Computed properties of MgNi3S4 (P-43m)

MgNi3S4 was derived from MnNi3S4 (P-43m) by replacing Mn by Mg.

How was it computed?
We optimised the atoms and lattice with plane-wave r2SCAN in our DFT code, keeping the symmetry. For comparison we relaxed it with the hybrid HSE06 (our DFT code), PBEsol (our DFT code) and the machine-learned potential MACE-MPA-0.

Computing times, on virtual CPUs of a shared AMD EPYC server
Method | k-points | One run
r2SCAN (our DFT code) | 7×7×7 | 51 s on 1 CPU
PBEsol (our DFT code) | 7×7×7 | 27 s on 1 CPU
r2SCAN+rVV10 (our DFT code) | 7×7×7 | 32 s on 1 CPU
HSE06 (our DFT code) | 6×6×6 | 2.2 min on 4 CPUs
MACE-MPA-0 | n/a | under 1 s on 1 CPU
PBEsol+DMFT (w2dynamics) | 10×10×10 | not given
One run is the wall time to compute the 8-atom cell from scratch, at fixed geometry with those k-points, plus any analysis of its bands, orbitals and charges, which differs between methods. DMFT's k-points and times are for primitive cells, which can have fewer atoms, and one run covers its bands and all the iterations of its loop.

The properties listed below are for a state with no moment on Ni. The formation energy's elemental references include the S8 molecule. HSE06 tends to make a metal's bands too wide and its moments too large, so a GGA is often nearer to measurement. The density of states is a broadened average over interpolated bands, and can be 20% or more from the value at the Fermi level itself.

Where are the atoms?
Cubic, P-43m (No. 215), with a = 5.157 Å
S 4e (0.240, 0.240, 0.240)
Mg 1b (1/2, 1/2, 1/2)
Ni 3c (0, 1/2, 1/2)

What does the calculation predict?
Property | Method and value
Formation energy (eV/atom) | r2SCAN gives −0.405, HSE06 gives −0.221, PBEsol gives −0.359, MACE-MPA-0 gives −0.317
Volume per atom (Å³) | r2SCAN gives 17.15, HSE06 gives 16.85, PBEsol gives 16.38, MACE-MPA-0 gives 18.79
Bulk modulus (GPa) | PBEsol gives 54, MACE-MPA-0 gives 40
Density of states at E_F (states/eV per atom) | r2SCAN gives 0.79, HSE06 gives 0.54, PBEsol gives 0.81
Shear modulus (GPa) | PBEsol gives 25, MACE-MPA-0 gives 15
Debye temperature from elasticity (K) | PBEsol gives 323, MACE-MPA-0 gives 256
Highest phonon at Γ (cm⁻¹) | r2SCAN gives 465, HSE06 gives 460, PBEsol gives 459, MACE-MPA-0 gives 424

It has no band gap in r2SCAN, and the states at the Fermi level are mainly Ni d and S p. It has none in HSE06 either. The hybrid HSE06 in the program VASP has no result, as it failed a test of convergence. Dynamical mean-field theory (PBEsol+DMFT in w2dynamics; U = 8.5 eV and J = 0.93 eV on Ni d; a static U of 3 eV on S p) describes the paramagnet at 600 K. Such results depend on U and J, and some true Mott insulators stay metals. The paramagnet is a Fermi liquid. It has a mass enhancement of 1.5 and no large unscreened d moment.

What is known of its stability?
At 0 K, r2SCAN finds no imaginary vibration at the zone centre.